Magnetic moments of TlInV4O9 (C2/m)

The starting structure is that of Tl2Ti4O9 (C2/m), with Ti replaced by V, and the Tl on one of its sites replaced by In.

Method
VASP relaxed the atoms and the lattice in PBE+U, with PBE PAW potentials (O, V_pv, In_d, Tl_d), a 520 eV cutoff, Gaussian smearing of 0.05 eV, U = 3.25 eV on V d and 6×6×2 k-points along the computed cell's own vectors. r2SCAN was run once at that geometry, with no U, from the same starting spins. The spins are collinear and spin–orbit coupling is left out, so no moment has an orbital part. An atom's moment is the part within a sphere round it, so the atoms' moments needn't add up to the cell's. In a test, such moments on V to Ni lay typically 0.2 to 0.4 μB from measured ordered moments. In a test, a search of spin orders like the one below ended with antiparallel spins for three in four known antiferromagnets, and with parallel ones for seven in eight ferromagnets.

Computing times, on virtual CPUs of a shared Intel Xeon server
Method | k-points | Work | Runs | Total CPU time
PBE+U (VASP) | 6×6×2 | 1 cell of 30 atoms, relaxed | 6 | 18 h
r2SCAN (VASP) | 6×6×2 | 1 cell of 30 atoms, fixed geometry | 1 | 5.4 h
A total includes any relaxation, mostly from another method's geometry, and further runs for band edges, spin states, other properties or references, whose cells and meshes can differ.

The PBE+U formation energy is against the pure elements, each relaxed by the same method but with no U on V. It includes the fitted corrections of Wang et al. (2021) that the Materials Project uses: −0.687 eV for each O and −1.700 eV for each V. In a test on known compounds, such values lay typically 0.05 eV per atom from measured enthalpies, and over 0.18 in one case of ten. It doesn't show whether the crystal is stable against other compounds.

Structure
The crystal is monoclinic (C2/m). Its 30-atom cell in extended XYZ format, in Å:
30
Lattice="0 -3.8846 0 -9.7699 1.9423 0.1707 3.7482 0 -11.2909" pbc="T T T"
O -1.466 0 -8.958
O -4.556 -1.942 -2.162
O -1.414 -1.942 -7.172
O -4.607 0 -3.948
O 0.159 -1.942 -9.577
O -6.181 0 -1.543
O -3.054 0 -6.432
O -2.968 -1.942 -4.688
O 0.742 0 -7.513
O -6.764 -1.942 -3.607
O 2.374 0 -9.762
O -8.396 -1.942 -1.358
O -5.24 -1.942 -6.069
O -0.781 0 -5.052
O -3.693 -1.942 -8.492
O -2.329 0 -2.628
O -2.502 -1.942 -10.881
O -3.519 0 -0.239
V -1.733 -1.942 -9.31
V -4.289 0 -1.81
V -0.912 0 -6.973
V -5.11 -1.942 -4.147
V 0.702 0 -9.586
V -6.724 -1.942 -1.534
V -3.439 -1.942 -6.741
V -2.582 0 -4.379
In -4.534 0 -10.176
In -1.488 -1.942 -0.944
Tl -6.734 0 -7.184
Tl 0.712 -1.942 -3.937

Spin moments in μB, in the same order of atoms:
PBE+U: 0.00 0.00 −0.02 −0.02 −0.03 −0.03 −0.02 −0.02 −0.08 −0.08 −0.11 −0.11 0.03 0.03 −0.07 −0.07 −0.09 −0.09 1.10 1.10 1.07 1.07 1.03 1.03 1.05 1.05 −0.01 −0.01 0.00 0.00
r2SCAN: 0.00 0.00 −0.02 −0.02 −0.02 −0.02 −0.02 −0.02 −0.09 −0.09 −0.12 −0.12 0.03 0.03 −0.08 −0.08 −0.10 −0.10 1.14 1.14 1.06 1.06 0.96 0.96 1.06 1.06 −0.01 −0.01 0.00 0.00

Results
Property | Method and value
Net spin moment of the 30-atom cell | PBE+U gives 8.00 μB, r2SCAN gives 8.00 μB
Formation energy | PBE+U gives −2.169 eV/atom
Volume | PBE+U gives 14.20 Å³ per atom

In PBE+U the state given has parallel spins, and a gap at the computed k-points. Its spins started with sizes of 3 μB on V. The crystal was first relaxed from a start with parallel spins, and two other patterns of signs were then tried at that geometry. The first state is the one given. The nearest other had antiparallel spins that cancel, and lay 5 meV per atom of V above it. So small a difference leaves the true order open. The relaxation kept the symmetry of the atoms and their starting spins. Any distortions of under 0.02 Å were then averaged out.